Crystal record: SrCaPt10 (P6/mmm)

This crystal was modelled from BaPt5 (P6/mmm) by replacing 50% of the Ba by Sr in an ordered pattern, then replacing Ba by Ca.

VASP relaxed the cell in PBE, with PBE PAW potentials (Ca_sv, Sr_sv, Pt), a 520 eV cutoff, Gaussian smearing of 0.1 eV. A copy was also relaxed with the machine-learned potential PET-MAD-S 1.6 and r2SCAN (VASP).

Computing times, on virtual CPUs of a shared server
Method | k-points | One run
PBE (VASP) | 7×7×4 | 46 s on 8 CPUs
r2SCAN (VASP) | 7×7×4 | 2.6 min on 8 CPUs
PET-MAD-S 1.6 | n/a | under 1 s on 1 CPU
One run is the wall time to compute the 12-atom cell from scratch, at fixed geometry with those k-points, plus any analysis of its bands, orbitals and charges, which differs between methods.

The density of states is a broadened average over interpolated bands, and can be 20% or more from the value at the Fermi level itself. The k-mesh alone can make changes of about 3% in the density of states, so its trend here is hardly resolved.

The crystal is hexagonal (P6/mmm). Its primitive cell in POSCAR format:
SrCaPt10
1.0
2.7132 4.6994 0
-5.4264 0 0
0 0 8.849
Sr Ca Pt
1 1 10
Direct
0 0 0
0 0 0.5
0.3333 0.6667 0
0.3333 0.6667 0.5
0.6667 0.3333 0
0.6667 0.3333 0.5
0.5 0 0.2507
0.5 0 0.7493
0.5 0.5 0.2507
0.5 0.5 0.7493
0 0.5 0.2507
0 0.5 0.7493

Method | Formation energy (eV/atom) | Volume per atom (Å³) | Bulk modulus (GPa) | Density of states within 0.4 eV of E_F (states/eV per atom)
PBE | −0.530 | 18.80 | n/a | 0.71
PET-MAD-S 1.6 | −0.593 | 18.39 | 167 | n/a
r2SCAN | −0.589 | 18.44 | n/a | 0.64

It has no band gap in PBE, and the states at the Fermi level are mainly Pt d.

At 0 K, PET-MAD-S 1.6 finds no imaginary vibration in a supercell of 48 atoms.